NbIrSn (F-43m)

The starting structure is a calculated one from the Alexandria database (agm002225799).

The geometry is from r2SCAN (VASP, 500 eV cutoff) under symmetry constraints. Single-point runs followed with the hybrid HSE06 (VASP).

Computing times, on virtual CPUs of a shared Intel Xeon server
Method | k-points | One run
r2SCAN (VASP) | 8×8×8 | not given
mBJ (VASP) | 8×8×8 | not given
TASK (GPAW) | 8×8×8 | 45 s on 2 CPUs
HSE06 (VASP) | 5×5×5 | not given
N12-SX (VASP) | 5×5×5 | not given
PBEsol+DMFT (w2dynamics) | 16×16×16 | not given
One run is the wall time to compute the 3-atom cell from scratch, at fixed geometry with those k-points, plus any analysis of its bands, orbitals and charges, which differs between methods. DMFT's k-points and times are for primitive cells, which can have fewer atoms, and one run covers its bands and all the iterations of its loop.

Spin-orbit coupling is left out of the gap, though the crystal holds Ir. A mobility here is the drift mobility that phonons alone allow, with no impurities, defects or alloy disorder; a Hall mobility can be 0.6 to 2 times that. It is from the Boltzmann equation at the r2SCAN geometry, with bands fitted to a separate HSE06 run and spin–orbit coupling added. The phonons and couplings are PBEsol's, as the program for them takes no meta-GGA. The phonons are adjusted to match the speeds of sound and zone-centre vibrations of r2SCAN (VASP), and PBEsol's permittivity is lowered by a rule tuned to measured ones. In tests with r2SCAN the mobility was 0.7 to 1.2 times the highest measured one for the purest crystals (Si, Ge, GaAs and InP). Across 33 crystals this ratio was typically 1.3, as it was with PBEsol, and between 0.8 and 5 in four cases out of five. A change of under about 10% can be numerical. For holes, two kinds of valley lie so close in energy that HSE06's usual error could change the mobility greatly.

Cubic, F-43m (No. 216), with a = 6.205 Å
Nb 4a (0, 0, 0)
Sn 4b (0, 0, 1/2)
Ir 4c (1/4, 1/4, 1/4)

Method | Band gap (eV) | Formation energy (eV/atom) | Volume per atom (Å³) | Electron mobility at 300 K (mean over directions), in cm²/(V s)
r2SCAN | 0.88 | −0.667 | 19.90 | 508
HSE06 | 1.33 | n/a | n/a | n/a

In r2SCAN the gap is indirect; the conduction edge is mainly Nb d. The machine-learned potential MACE-MPA-0 disagrees on the formation energy, giving −0.441 eV/atom. Local-orbital LDA in the program SIESTA disagrees on the formation energy, giving −0.496 eV/atom. RPA@r2SCAN in the program VASP has no result, as it didn't converge within the allowed steps. Dynamical mean-field theory (PBEsol+DMFT in w2dynamics; U = 3 eV and J = 0.48 eV on Nb d) describes the paramagnet at 600 K. Such results depend on U and J, and a gap is typically 0.6 eV off. The paramagnet is an insulator, whose states are 51% Nb d just below the gap and 82% just above. It has a gap of about 0.7 eV and no large unscreened d moment.

The measured lattice constant a is 6.1776 Å (Hohl et al., 1998; one of 2 reports), while r2SCAN gives 6.205 Å. The measured volume per atom is 19.65 Å³ (Hohl et al., 1998; one of 2 reports), while r2SCAN gives 19.90 Å³.

At 0 K, r2SCAN finds no imaginary vibration at the zone centre.